Computed properties of Ru2Cu3 (R-3m)

This crystal was built from Co2Cu3 (R-3m; itself made from Cu by substitution) by replacing Co by Ru.

How was it computed?
VASP relaxed the cell in PBEsol, with PBE PAW potentials (Cu, Ru_pv), a 500 eV cutoff, Gaussian smearing of 0.1 eV. A copy was also relaxed with the machine-learned potential SevenNet-l3i5.

Computing times, on virtual CPUs of a shared server
Method | k-points | One run
PBEsol (VASP) | 16×16×16 | 92 s on 4 CPUs
SevenNet-l3i5 | n/a | under 1 s on 1 CPU
One run is the wall time to compute the 5-atom cell from scratch, at fixed geometry with those k-points, plus any analysis of its bands, orbitals and charges, which differs between methods.

The density of states is a broadened average over interpolated bands, and can be 20% or more from the value at the Fermi level itself.

Where are the atoms?
The crystal is trigonal (R-3m). Its primitive cell in extended XYZ format, in Å:
5
Lattice="-2.6283 0 0 1.3141 -2.2761 0 1.3141 0.7587 10.4196" pbc="T T T"
Ru 0 0 9.386
Ru 0 -1.517 1.033
Cu 0 -1.517 7.208
Cu 0 0 3.211
Cu 1.314 -0.759 5.21

What does the calculation predict?
Method | Formation energy (eV/atom) | Volume per atom (Å³) | Bulk modulus (GPa) | Density of states at E_F (states/eV per atom)
PBEsol | 0.138 | 12.47 | n/a | 0.76
SevenNet-l3i5 | 0.149 | 13.02 | 174 | n/a

It has no band gap in PBEsol, and the states at the Fermi level are mainly Ru d.

What is known of its stability?
At 0 K, SevenNet-l3i5 finds no imaginary vibration in a supercell of 80 atoms. In PBEsol it is unstable against its elements.